Relaxed structures from a DFT study of interstitial Mo in Nb2O5 (C2/c)

They can include metastable forms and reference structures, such as a clean host or a free molecule. Learned potentials proposed many of the starting structures, and made any amorphous part.

A periodic cell (MoNb48O120, charge +1, atomic moments summing to 0.9 μB), relaxed in r2SCAN:
169
Lattice="-12.7944 0 -0.0595 -3.5454 7.3394 -10.813 -3.5454 -7.3394 -10.813" pbc="T T T"
O -17.429 -0.371 -20.979
O -7.473 0.443 -20.286
O -10.288 -0.349 -19.64
Mo -14.635 1.313 -19.538
O -12.823 0.328 -19.242
O -15.64 -0.354 -18.765
O -11.783 -2.062 -18.273
O -18.203 0.347 -18.27
Nb -9.97 -1.175 -17.6
Nb -6.411 -1.23 -17.569
O -8.178 -0.468 -17.594
Nb -16.497 1.24 -17.569
O -14.629 2.035 -17.556
Nb -12.764 1.339 -17.548
O -17.376 -2.1 -16.967
O -10.964 0.374 -16.946
O -17.388 2.843 -16.942
O -13.505 -0.27 -16.479
O -7.116 -2.745 -16.415
O -7.093 2.171 -16.436
O -9.952 -2.162 -16.061
O -16.329 0.255 -16.041
O -9.93 2.732 -16.034
O -12.472 -2.802 -15.571
O -12.456 2.095 -15.551
O -6.071 -0.368 -15.539
O -8.886 -4.438 -14.878
Nb -10.664 -3.693 -14.903
Nb -7.096 -3.723 -14.868
O -15.268 -2.005 -14.914
Nb -17.057 -1.277 -14.911
Nb -13.496 -1.254 -14.938
O -8.866 0.45 -14.897
Nb -10.646 1.169 -14.896
Nb -7.08 1.185 -14.903
O -15.278 2.911 -14.919
Nb -13.498 3.64 -14.912
Nb -17.059 3.653 -14.911
O -11.685 -0.359 -14.26
O -5.292 -2.819 -14.209
O -5.281 2.092 -14.223
O -11.688 4.538 -14.239
O -14.201 0.284 -13.766
O -14.203 -4.615 -13.746
O -7.802 -2.153 -13.736
O -7.81 2.727 -13.738
O -14.215 5.175 -13.748
O -17.062 -5.175 -13.376
O -10.652 -2.715 -13.368
O -17.053 -0.283 -13.38
O -10.649 2.156 -13.353
O -17.055 4.62 -13.366
O -13.172 -2.079 -12.875
O -6.767 0.385 -12.852
O -13.178 2.813 -12.87
O -6.788 -4.521 -12.83
O -6.788 5.258 -12.834
Nb -11.385 -6.046 -12.252
Nb -7.805 -6.07 -12.187
O -9.608 -5.345 -12.187
Nb -14.199 -3.609 -12.222
Nb -4.976 -3.618 -12.16
O -15.984 -2.895 -12.227
Nb -11.364 -1.165 -12.209
Nb -7.792 -1.147 -12.216
O -9.579 -0.429 -12.22
Nb -14.193 1.26 -12.227
Nb -4.963 1.285 -12.188
O -15.974 2.006 -12.233
Nb -11.364 3.686 -12.215
Nb -7.805 3.704 -12.201
O -9.593 4.435 -12.197
Nb -14.225 6.161 -12.215
Nb -4.995 6.162 -12.155
O -12.38 -4.523 -11.56
O -12.392 0.373 -11.551
O -5.993 -2.069 -11.52
O -6.001 2.813 -11.528
O -12.39 5.265 -11.542
O -14.92 -5.178 -11.072
O -8.512 -2.694 -11.07
O -14.916 -0.275 -11.064
O -8.524 2.169 -11.03
O -14.911 4.611 -11.043
O -8.528 7.056 -11.045
O -11.311 -2.138 -10.673
O -11.376 2.735 -10.661
O -11.342 -6.968 -10.565
O -4.967 -4.607 -10.626
O -4.954 0.305 -10.641
O -4.979 5.175 -10.624
O -13.899 -2.808 -10.177
O -7.485 -0.35 -10.15
O -13.896 2.076 -10.171
O -7.501 4.527 -10.15
O -7.481 -5.234 -10.149
Nb -12.141 5.944 -9.566
Nb -14.948 -6.163 -9.546
Nb -5.707 -6.144 -9.464
O -10.165 -4.421 -9.511
Nb -12.073 -3.636 -9.515
Nb -8.389 -3.607 -9.511
O -3.896 -1.981 -9.47
Nb -14.902 -1.256 -9.527
Nb -5.656 -1.21 -9.487
O -10.302 0.461 -9.5
Nb -12.088 1.178 -9.497
Nb -8.516 1.184 -9.496
O -3.93 2.874 -9.479
Nb -14.954 3.588 -9.526
Nb -5.712 3.626 -9.475
O -10.325 5.347 -9.527
Nb -8.519 6.071 -9.508
O -13.09 -5.337 -8.871
O -13.1 -0.369 -8.852
O -6.658 -2.784 -8.811
O -6.722 2.087 -8.818
O -13.119 4.477 -8.846
O -2.786 -4.611 -8.311
O -9.215 -2.134 -8.338
O -2.833 0.283 -8.302
O -9.24 2.731 -8.335
O -2.84 5.146 -8.305
O -12.088 2.156 -7.959
O -5.683 -5.159 -7.928
O -12.075 -2.743 -7.929
O -5.675 -0.256 -7.936
O -5.705 4.614 -7.944
O -14.599 -2.074 -7.474
O -14.61 2.803 -7.475
O -8.194 -4.497 -7.424
O -8.204 0.373 -7.441
Nb -2.833 -3.609 -6.774
O -4.608 -2.883 -6.767
Nb -12.798 -1.176 -6.794
Nb -9.226 -1.167 -6.79
O -11.012 -0.45 -6.801
Nb -6.407 1.274 -6.763
Nb -2.837 1.259 -6.762
O -4.62 1.995 -6.764
Nb -12.809 3.688 -6.779
Nb -9.238 3.716 -6.802
O -11.027 4.426 -6.805
Nb -6.393 -3.618 -6.749
O -7.421 -2.074 -6.113
O -13.826 0.363 -6.148
O -7.434 2.818 -6.126
O -9.944 -2.716 -5.633
O -3.559 -0.279 -5.603
O -9.955 2.168 -5.633
O -12.794 -2.147 -5.251
O -6.406 0.291 -5.226
O -12.79 2.717 -5.245
O -2.528 -2.799 -4.721
O -8.922 -0.352 -4.74
O -2.524 2.081 -4.712
O -5.341 -1.986 -4.067
Nb -7.122 -1.259 -4.07
Nb -3.552 -1.262 -4.069
O -11.734 0.448 -4.095
Nb -13.524 1.173 -4.092
Nb -9.96 1.187 -4.101
O -1.753 -0.366 -3.391
O -8.139 2.086 -3.413
O -4.267 0.294 -2.913
O -7.12 -0.289 -2.512
O -9.634 0.355 -2.036
O -12.452 -0.448 -1.399
O -2.468 0.371 -0.702

A periodic cell (MoNb48O120, charge +3, atomic moments summing to 2.8 μB), relaxed in r2SCAN:
169
Lattice="-12.7944 0 -0.0595 -3.5454 7.3394 -10.813 -3.5454 -7.3394 -10.813" pbc="T T T"
O -17.422 -0.367 -20.986
O -7.446 0.472 -20.284
Mo -14.573 1.22 -19.692
O -10.279 -0.352 -19.627
O -12.811 0.345 -19.185
O -15.616 -0.315 -18.832
O -11.771 -2.06 -18.266
O -18.134 0.349 -18.273
O -14.578 1.9 -17.722
Nb -9.929 -1.213 -17.618
Nb -6.394 -1.248 -17.555
O -8.156 -0.464 -17.596
Nb -16.499 1.209 -17.513
Nb -12.671 1.314 -17.46
O -17.36 -2.09 -16.955
O -10.955 0.364 -16.942
O -17.35 2.817 -16.943
O -13.505 -0.286 -16.466
O -7.102 -2.742 -16.41
O -7.07 2.168 -16.445
O -9.935 -2.163 -16.06
O -16.309 0.28 -15.996
O -9.937 2.73 -16.044
O -12.471 -2.803 -15.57
O -12.464 2.085 -15.559
O -6.044 -0.364 -15.536
O -8.896 -4.445 -14.879
Nb -10.671 -3.683 -14.913
Nb -7.116 -3.732 -14.857
O -15.279 -2.01 -14.912
Nb -17.077 -1.312 -14.88
Nb -13.509 -1.268 -14.925
O -8.845 0.445 -14.896
Nb -10.604 1.177 -14.887
Nb -7.057 1.195 -14.903
O -15.267 2.904 -14.946
Nb -17.046 3.663 -14.898
Nb -13.504 3.673 -14.895
O -11.676 -0.349 -14.265
O -5.3 -2.835 -14.196
O -5.275 2.096 -14.218
O -11.683 4.532 -14.241
O -14.217 -4.615 -13.777
O -14.2 0.284 -13.768
O -7.81 2.729 -13.754
O -14.229 5.18 -13.752
O -7.803 -2.155 -13.736
O -17.068 -5.186 -13.354
O -10.661 -2.712 -13.373
O -17.058 -0.296 -13.368
O -17.038 4.619 -13.354
O -10.628 2.152 -13.343
O -13.176 -2.074 -12.877
O -6.766 0.383 -12.854
O -13.171 2.814 -12.876
O -6.796 -4.529 -12.827
O -6.781 5.248 -12.834
Nb -11.388 -6.009 -12.312
Nb -14.212 -3.614 -12.259
Nb -11.359 -1.117 -12.26
Nb -7.803 -6.085 -12.18
O -9.609 -5.35 -12.183
O -15.998 -2.9 -12.231
Nb -7.782 -1.149 -12.215
O -9.58 -0.422 -12.231
Nb -14.197 1.272 -12.238
Nb -4.962 1.282 -12.183
O -15.979 2.012 -12.238
Nb -11.354 3.679 -12.222
Nb -7.808 3.694 -12.211
O -9.59 4.439 -12.199
Nb -14.239 6.178 -12.216
Nb -4.985 -3.629 -12.146
Nb -5.003 6.157 -12.147
O -12.386 -4.501 -11.586
O -12.396 0.381 -11.564
O -12.396 5.259 -11.552
O -6.005 -2.074 -11.52
O -6.002 2.812 -11.524
O -14.9 -5.163 -11.066
O -8.523 -2.697 -11.064
O -14.93 -0.261 -11.065
O -8.525 2.167 -11.04
O -14.91 4.618 -11.035
O -8.529 7.066 -11.007
O -11.35 -7.024 -10.654
O -11.314 -2.084 -10.677
O -11.379 2.746 -10.657
O -4.975 -4.604 -10.604
O -4.96 0.302 -10.635
O -4.982 5.173 -10.615
O -13.909 -2.777 -10.185
O -7.494 -0.353 -10.153
O -13.897 2.079 -10.174
O -7.501 4.52 -10.153
O -7.499 -5.235 -10.128
Nb -12.14 -3.488 -9.577
Nb -12.144 5.895 -9.604
Nb -14.923 -6.153 -9.544
Nb -5.699 -6.14 -9.461
O -10.264 -4.379 -9.547
Nb -8.423 -3.615 -9.512
O -3.907 -1.983 -9.465
Nb -14.949 -1.196 -9.508
Nb -5.676 -1.209 -9.487
O -10.309 0.464 -9.505
Nb -12.091 1.188 -9.493
Nb -8.526 1.187 -9.501
O -3.927 2.861 -9.479
Nb -14.952 3.585 -9.529
Nb -5.702 3.605 -9.485
O -10.313 5.361 -9.502
Nb -8.487 6.041 -9.495
O -12.953 -5.294 -8.919
O -6.692 -2.791 -8.818
O -13.115 -0.356 -8.849
O -6.724 2.084 -8.824
O -13.117 4.468 -8.836
O -15.506 -4.612 -8.359
O -9.239 -2.15 -8.338
O -2.854 0.303 -8.295
O -9.239 2.739 -8.342
O -2.83 5.152 -8.299
O -12.085 -2.711 -7.951
O -5.688 -5.159 -7.923
O -5.683 -0.262 -7.935
O -12.09 2.151 -7.947
O -5.693 4.602 -7.943
O -14.597 -2.065 -7.468
O -14.618 2.809 -7.464
O -8.208 -4.512 -7.42
O -8.211 0.369 -7.449
Nb -6.388 -3.606 -6.76
Nb -2.825 -3.597 -6.767
O -4.6 -2.887 -6.783
Nb -9.232 -1.166 -6.797
Nb -12.813 -1.143 -6.778
O -11.017 -0.449 -6.798
Nb -6.42 1.272 -6.766
O -4.632 2.006 -6.759
Nb -12.805 3.678 -6.765
Nb -9.244 3.712 -6.802
O -11.03 4.428 -6.798
Nb -2.856 1.282 -6.741
O -7.422 -2.079 -6.127
O -13.836 0.378 -6.139
O -7.438 2.82 -6.128
O -9.945 -2.732 -5.642
O -3.559 -0.277 -5.597
O -9.959 2.162 -5.648
O -12.797 -2.147 -5.255
O -6.411 0.287 -5.233
O -12.797 2.72 -5.225
O -8.928 -0.365 -4.75
O -2.515 -2.812 -4.73
O -2.534 2.08 -4.702
O -5.336 -1.994 -4.078
Nb -7.115 -1.261 -4.078
Nb -3.549 -1.269 -4.069
O -11.749 0.437 -4.106
Nb -13.534 1.174 -4.075
Nb -9.977 1.167 -4.124
O -1.757 -0.372 -3.385
O -8.147 2.081 -3.433
O -4.271 0.277 -2.9
O -7.118 -0.282 -2.533
O -9.649 0.358 -2.055
O -12.461 -0.441 -1.398
O -2.47 0.369 -0.687

A periodic cell (MoNb48O120, charge +5, atomic moments summing to 0.9 μB), relaxed in r2SCAN:
169
Lattice="-12.7944 0 -0.0595 -3.5454 7.3394 -10.813 -3.5454 -7.3394 -10.813" pbc="T T T"
O -17.362 -0.361 -20.984
O -7.424 0.477 -20.285
Mo -14.533 1.159 -19.861
O -10.291 -0.332 -19.615
O -12.86 0.448 -19.189
O -15.537 -0.272 -18.929
O -11.775 -2.026 -18.264
O -18.063 0.335 -18.287
O -14.539 1.843 -17.827
Nb -9.884 -1.18 -17.677
O -8.125 -0.444 -17.616
Nb -6.358 -1.26 -17.542
Nb -16.454 1.218 -17.514
Nb -12.646 1.338 -17.372
O -17.342 -2.097 -16.942
O -10.95 0.375 -16.947
O -17.31 2.806 -16.934
O -13.497 -0.286 -16.456
O -7.044 2.156 -16.454
O -7.088 -2.73 -16.399
O -9.891 -2.096 -16.066
O -16.265 0.265 -16.015
O -9.935 2.725 -16.025
O -12.46 -2.791 -15.577
O -6.012 -0.358 -15.538
O -12.477 2.094 -15.544
Nb -10.618 -3.566 -14.982
O -8.889 -4.435 -14.886
O -15.265 -2.018 -14.896
Nb -17.063 -1.311 -14.873
Nb -13.51 -1.264 -14.912
O -8.817 0.434 -14.884
Nb -10.556 1.164 -14.878
Nb -7.019 1.204 -14.903
O -15.253 2.902 -14.934
Nb -17.024 3.672 -14.887
Nb -13.511 3.718 -14.853
Nb -7.115 -3.723 -14.838
O -11.654 -0.349 -14.256
O -5.286 -2.833 -14.181
O -5.264 2.099 -14.207
O -11.672 4.532 -14.221
O -14.186 -4.629 -13.77
O -14.181 0.286 -13.758
O -7.807 2.731 -13.767
O -7.793 -2.155 -13.72
O -14.224 5.202 -13.724
O -10.653 -2.712 -13.375
O -17.043 -0.286 -13.365
O -17.067 -5.203 -13.32
O -10.605 2.134 -13.323
O -17.022 4.618 -13.338
O -13.163 -2.083 -12.859
O -13.161 2.821 -12.856
O -6.794 -4.533 -12.817
O -6.755 0.381 -12.843
O -6.771 5.242 -12.825
Nb -11.395 -5.886 -12.517
Nb -14.209 -3.621 -12.252
Nb -11.349 -1.101 -12.265
Nb -7.793 -6.099 -12.169
O -9.617 -5.362 -12.162
O -15.988 -2.909 -12.229
Nb -7.766 -1.145 -12.198
O -9.572 -0.428 -12.227
Nb -14.188 1.274 -12.227
Nb -4.948 1.283 -12.178
O -15.966 2.017 -12.223
Nb -11.326 3.653 -12.226
Nb -7.802 3.679 -12.215
O -9.578 4.439 -12.188
Nb -14.234 6.215 -12.185
Nb -4.982 -3.625 -12.14
Nb -5.004 6.147 -12.134
O -12.351 -4.496 -11.574
O -12.381 0.378 -11.552
O -6 -2.077 -11.508
O -5.997 2.815 -11.514
O -12.344 5.293 -11.548
O -14.917 -0.263 -11.056
O -14.854 -5.164 -11.038
O -8.516 -2.714 -11.044
O -8.518 2.162 -11.041
O -14.862 4.634 -11.001
O -8.523 7.078 -10.972
O -11.257 -2.09 -10.668
O -11.269 -6.936 -10.62
O -4.961 -4.594 -10.585
O -4.951 0.304 -10.624
O -11.385 2.77 -10.63
O -4.981 5.175 -10.598
O -13.9 -2.779 -10.164
O -13.893 2.075 -10.155
O -7.491 -5.229 -10.113
O -7.491 -0.358 -10.14
O -7.507 4.525 -10.146
Nb -12.15 -3.398 -9.571
Nb -12.175 5.783 -9.619
Nb -14.917 -6.162 -9.517
Nb -5.686 -6.108 -9.462
O -10.283 -4.433 -9.487
Nb -8.395 -3.605 -9.484
O -3.901 -1.987 -9.454
Nb -14.962 -1.162 -9.479
Nb -5.665 -1.193 -9.476
O -10.309 0.468 -9.501
Nb -12.09 1.197 -9.469
Nb -8.529 1.187 -9.495
O -3.935 2.848 -9.483
Nb -14.969 3.567 -9.515
Nb -5.706 3.59 -9.486
O -10.316 5.392 -9.49
Nb -8.47 6.027 -9.475
O -12.808 -5.285 -8.919
O -6.691 -2.792 -8.803
O -13.104 -0.357 -8.838
O -6.721 2.083 -8.82
O -13.108 4.426 -8.788
O -15.427 -4.624 -8.347
O -9.26 -2.167 -8.327
O -2.86 0.317 -8.289
O -9.231 2.753 -8.347
O -2.809 5.149 -8.29
O -5.681 -5.159 -7.912
O -12.071 -2.69 -7.923
O -5.677 -0.263 -7.917
O -12.084 2.132 -7.906
O -5.695 4.61 -7.944
O -14.586 -2.058 -7.452
O -8.198 -4.506 -7.394
O -8.209 0.368 -7.442
O -14.62 2.81 -7.447
Nb -2.804 -3.59 -6.754
O -4.582 -2.905 -6.788
Nb -9.227 -1.171 -6.789
Nb -12.808 -1.122 -6.753
O -11.003 -0.443 -6.772
Nb -6.428 1.272 -6.752
O -4.636 2.01 -6.751
Nb -9.242 3.725 -6.806
O -11.033 4.432 -6.791
Nb -6.382 -3.6 -6.738
Nb -2.866 1.29 -6.718
Nb -12.792 3.651 -6.72
O -7.413 -2.076 -6.115
O -13.839 0.389 -6.128
O -7.429 2.845 -6.141
O -9.963 2.167 -5.662
O -9.937 -2.728 -5.623
O -3.556 -0.279 -5.584
O -12.795 -2.139 -5.236
O -6.419 0.299 -5.212
O -12.78 2.72 -5.169
O -2.507 -2.825 -4.734
O -8.928 -0.357 -4.731
O -2.531 2.08 -4.687
Nb -10.024 1.155 -4.151
O -5.337 -1.995 -4.076
Nb -3.548 -1.281 -4.061
Nb -7.111 -1.248 -4.052
O -11.769 0.416 -4.117
Nb -13.559 1.174 -4.049
O -8.113 2.111 -3.496
O -1.76 -0.384 -3.37
O -4.268 0.266 -2.887
O -7.107 -0.285 -2.496
O -9.626 0.381 -2.054
O -12.451 -0.436 -1.38
O -2.466 0.37 -0.676

A periodic cell (MoNb48O120, charge +4), relaxed in r2SCAN:
169
Lattice="-12.7944 0 -0.0595 -3.5454 7.3394 -10.813 -3.5454 -7.3394 -10.813" pbc="T T T"
O -17.411 -0.371 -20.989
O -7.436 0.42 -20.294
O -10.241 -0.386 -19.592
O -12.786 0.259 -19.107
O -15.609 -0.275 -18.78
O -18.132 0.349 -18.284
O -11.752 -2.085 -18.198
Nb -6.347 -1.215 -17.576
Nb -16.349 1.245 -17.596
Nb -12.786 1.259 -17.59
O -14.564 1.989 -17.586
Nb -9.89 -1.151 -17.528
O -8.122 -0.442 -17.54
O -17.341 -2.094 -16.962
O -10.952 0.366 -16.911
O -17.374 2.81 -16.934
O -7.071 -2.745 -16.415
O -13.474 -0.287 -16.427
O -7.086 2.133 -16.43
O -16.332 0.26 -16.068
O -9.924 -2.165 -16.011
O -9.947 2.735 -16.034
O -12.455 -2.829 -15.53
O -6.044 -0.396 -15.523
O -12.46 2.08 -15.532
O -8.882 -4.456 -14.888
Nb -10.651 -3.702 -14.871
Nb -7.101 -3.745 -14.88
O -15.254 -2.014 -14.9
Nb -17.04 -1.318 -14.919
Nb -13.472 -1.271 -14.895
O -8.875 0.439 -14.884
Nb -7.074 1.127 -14.905
Nb -10.652 1.165 -14.866
O -15.281 2.909 -14.878
Nb -17.069 3.581 -14.927
Nb -13.484 3.604 -14.901
O -5.28 -2.839 -14.208
O -11.672 -0.367 -14.211
O -5.286 2.052 -14.222
O -11.657 4.536 -14.249
O -14.185 -4.617 -13.713
O -7.803 -2.179 -13.724
O -14.195 0.283 -13.747
O -7.805 2.695 -13.745
O -14.197 5.167 -13.746
O -17.067 -5.206 -13.377
O -17.033 -0.316 -13.373
O -10.644 -2.762 -13.31
O -10.602 2.188 -13.34
O -4.438 4.595 -13.315
O -13.148 2.816 -12.856
O -6.792 -4.538 -12.84
O -13.18 -2.086 -12.84
O -6.777 0.353 -12.829
O -7.054 5.312 -12.761
Nb -11.471 -6.022 -12.193
O -9.49 -5.442 -12.159
Nb -14.255 -3.574 -12.179
O -16.021 -2.907 -12.226
Nb -11.364 -1.198 -12.167
Nb -7.804 -1.196 -12.194
O -9.587 -0.466 -12.173
Nb -14.187 1.236 -12.2
Nb -4.923 1.179 -12.181
O -15.972 1.984 -12.213
Nb -11.386 3.659 -12.176
Nb -14.198 6.11 -12.196
Nb -4.966 6.135 -12.172
Nb -5.037 -3.651 -12.149
Nb -7.743 3.438 -12.106
O -9.537 4.493 -12.119
Mo -7.785 -5.996 -11.995
O -12.378 5.239 -11.556
O -12.377 -4.521 -11.519
O -6.01 -2.092 -11.488
O -12.387 0.36 -11.528
O -5.98 2.794 -11.517
O -14.886 -5.184 -11.056
O -14.916 -0.297 -11.064
O -14.912 4.602 -11.072
O -8.527 -2.738 -11.02
O -8.61 2.105 -11.01
O -8.534 7.079 -10.875
O -11.341 -7.077 -10.71
O -4.975 -4.662 -10.636
O -11.377 -2.167 -10.621
O -4.966 0.268 -10.614
O -11.354 2.715 -10.639
O -5.016 5.17 -10.632
O -13.897 -2.822 -10.168
O -13.874 2.081 -10.157
O -7.474 -5.239 -10.121
O -7.497 -0.369 -10.117
O -7.504 4.491 -10.078
Nb -14.893 -6.157 -9.516
Nb -5.664 -6.226 -9.476
O -10.306 -4.45 -9.492
Nb -12.078 -3.7 -9.452
Nb -8.528 -3.689 -9.47
Nb -14.924 -1.268 -9.513
O -10.303 0.429 -9.456
Nb -12.109 1.155 -9.477
O -3.888 2.906 -9.456
Nb -14.906 3.621 -9.519
O -10.292 5.335 -9.493
Nb -12.103 6.087 -9.496
O -3.907 -2.003 -9.446
Nb -5.69 -1.281 -9.444
Nb -8.531 1.108 -9.413
Nb -5.679 3.628 -9.412
Nb -8.515 5.922 -9.258
O -13.116 -5.254 -8.838
O -6.713 -2.821 -8.802
O -13.115 -0.382 -8.839
O -6.712 2.085 -8.812
O -13.089 4.535 -8.844
O -2.861 -4.633 -8.321
O -9.269 -2.158 -8.335
O -2.821 0.307 -8.333
O -9.225 2.725 -8.306
O -2.822 5.174 -8.318
O -12.079 2.16 -7.954
O -5.642 -5.227 -7.924
O -12.071 -2.743 -7.907
O -5.698 -0.281 -7.917
O -5.675 4.617 -7.89
O -14.611 -2.106 -7.473
O -14.585 2.832 -7.488
O -8.204 -4.538 -7.44
O -8.226 0.353 -7.425
Nb -6.366 -3.745 -6.823
Nb -2.849 -3.672 -6.778
Nb -12.858 -1.214 -6.779
Nb -9.326 -1.169 -6.808
O -11.065 -0.439 -6.807
Nb -6.374 1.273 -6.768
Nb -2.813 1.306 -6.807
O -4.608 2.014 -6.777
Nb -12.761 3.717 -6.813
O -10.99 4.439 -6.779
O -4.623 -2.917 -6.737
Nb -9.231 3.635 -6.731
O -7.39 -2.091 -6.151
O -13.857 0.349 -6.155
O -7.424 2.8 -6.104
O -3.599 -0.312 -5.738
O -9.917 -2.716 -5.615
O -9.972 2.137 -5.611
O -12.783 2.717 -5.265
O -12.826 -2.165 -5.223
O -6.381 0.304 -5.218
O -2.553 -2.821 -4.74
O -8.917 -0.36 -4.738
O -2.528 2.052 -4.734
Nb -7.225 -1.353 -4.349
Nb -3.42 -1.209 -4.203
O -11.726 0.438 -4.073
Nb -13.504 1.224 -4.126
Nb -9.978 1.213 -4.029
O -5.335 -1.826 -3.908
O -1.772 -0.39 -3.417
O -8.101 2.042 -3.401
O -4.201 0.365 -2.914
O -7.028 -0.374 -2.528
O -9.59 0.345 -2.036
Nb -5.309 -0.954 -1.894
O -12.46 -0.485 -1.393
O -2.535 0.348 -0.707

A periodic cell (MoNb20O50, charge +2), relaxed in r2SCAN:
71
Lattice="6.3972 -7.3394 0.0298 -7.8231 -2.4465 5.3619 -4.9713 -7.3394 -5.4214" pbc="T T T"
Nb -3.521 -11.013 -4.081
O -5.352 -6.945 -4.078
Nb -0.775 -13.57 -3.984
Nb -3.612 -6.182 -3.985
O -1.769 -15.095 -3.375
O -1.705 -10.154 -3.397
O 2.038 -11.881 -2.9
O -4.243 -9.493 -2.926
O -0.712 -12.53 -2.488
O -7.099 -10.087 -2.528
O -0.708 -7.596 -2.52
O -3.196 -11.84 -2.066
O -3.25 -6.954 -2.022
O 3.148 -9.404 -1.947
Nb -4.113 -13.437 -1.509
O -5.962 -12.685 -1.38
Nb -7.804 -8.564 -1.375
Nb -4.252 -8.513 -1.384
O -6.047 -7.793 -1.39
Nb -1.421 -6.045 -1.368
Nb -1.423 -10.945 -1.347
O 0.37 -10.22 -1.309
Nb 2.143 -6.047 -1.291
O 0.361 -5.331 -1.31
Nb 2.15 -10.902 -1.245
O -2.444 -14.305 -0.719
O -8.822 -11.885 -0.743
O -2.451 -9.406 -0.721
O 3.947 -6.982 -0.665
O -2.451 -4.522 -0.706
O -4.929 -15.01 -0.341
O -4.971 -10.068 -0.235
O 1.435 -7.654 -0.187
O -4.993 -5.191 -0.24
O 1.442 -2.735 -0.209
O -7.785 -14.456 0.224
O -1.564 -11.939 0.186
O -7.76 -9.518 0.177
O -1.432 -7.039 0.178
O -1.413 -2.176 0.218
Mo -6.069 -13.629 0.521
O -10.315 -10.18 0.637
O -4.153 -12.674 0.748
O -3.961 -7.711 0.676
O 2.483 -5.264 0.71
O -3.945 -2.849 0.687
O -6.712 -11.88 1.323
Nb -8.59 -11.002 1.303
O -0.381 -9.373 1.329
Nb 1.401 -8.646 1.337
Nb -2.115 -8.544 1.319
O -6.792 -6.878 1.326
Nb -8.556 -6.158 1.332
Nb -4.996 -6.156 1.304
Nb -4.908 -10.848 1.394
O -0.323 -4.454 1.374
Nb -2.094 -3.731 1.353
O -3.161 -10.14 1.991
O -9.607 -7.684 1.974
O -3.162 -5.273 1.964
O 0.685 -7.05 2.392
O -5.781 -9.494 2.494
O -5.668 -4.622 2.481
O -2.108 -7.634 2.894
O -8.564 -5.153 2.851
O -4.67 -7.011 3.364
O -4.659 -2.078 3.374
Nb -2.871 -6.028 3.932
Nb -5.684 -3.613 4.011
Nb -2.837 -10.969 4.081
O -1.065 -10.234 4.052
